Relaxed structures: W2MoO9

Biaxial strain was applied to W2MoO9 in the (001) plane. Positive strain is tensile. Indices refer to the conventional cell of the ordered crystal (Cmmm). On the hexagonal axes of the simpler crystal in which Mo and W aren't told apart, (001) is of the type {0001}. The atoms and the rest of the lattice relaxed, so that the only stress is the imposed one.

W2MoO9 (Cmmm), +0.75% biaxial strain in the (001) plane, relaxed in PBE (VASP):
{"group": "Cmmm", "cell": {"a": 7.515, "b": 12.988, "c": 3.826}, "sites": [["Mo", "2b", 0, 0.5, 0], ["O", "2c", 0, 0.5, 0.5], ["O", "4f", 0.25, 0.25, 0.5], ["O", "4i", 0, 0.2153, 0], ["O", "8p", 0.1757, 0.3923, 0], ["W", "4e", 0.25, 0.25, 0]]}

W2MoO9 (Cmmm), +1.5% biaxial strain in the (001) plane, relaxed in PBE (VASP):
{"group": "Cmmm", "cell": {"a": 7.571, "b": 13.085, "c": 3.823}, "sites": [["Mo", "2b", 0, 0.5, 0], ["O", "2c", 0, 0.5, 0.5], ["O", "4f", 0.25, 0.25, 0.5], ["O", "4i", 0, 0.2164, 0], ["O", "8p", 0.1743, 0.3917, 0], ["W", "4e", 0.25, 0.25, 0]]}

W2MoO9 (Cmmm), +2.25% biaxial strain in the (001) plane, relaxed in PBE (VASP):
{"group": "Cmmm", "cell": {"a": 7.627, "b": 13.181, "c": 3.819}, "sites": [["Mo", "2b", 0, 0.5, 0], ["O", "2c", 0, 0.5, 0.5], ["O", "4f", 0.25, 0.25, 0.5], ["O", "4i", 0, 0.2174, 0], ["O", "8p", 0.173, 0.3912, 0], ["W", "4e", 0.25, 0.25, 0]]}

W2MoO9 (Cmmm), +2.25% biaxial strain in the (001) plane, other dimensions held, relaxed in PBE (VASP):
{"group": "Cmmm", "cell": {"a": 7.627, "b": 13.181, "c": 3.829}, "sites": [["Mo", "2b", 0, 0.5, 0], ["O", "2c", 0, 0.5, 0.5], ["O", "4f", 0.25, 0.25, 0.5], ["O", "4i", 0, 0.2174, 0], ["O", "8p", 0.173, 0.3912, 0], ["W", "4e", 0.25, 0.25, 0]]}
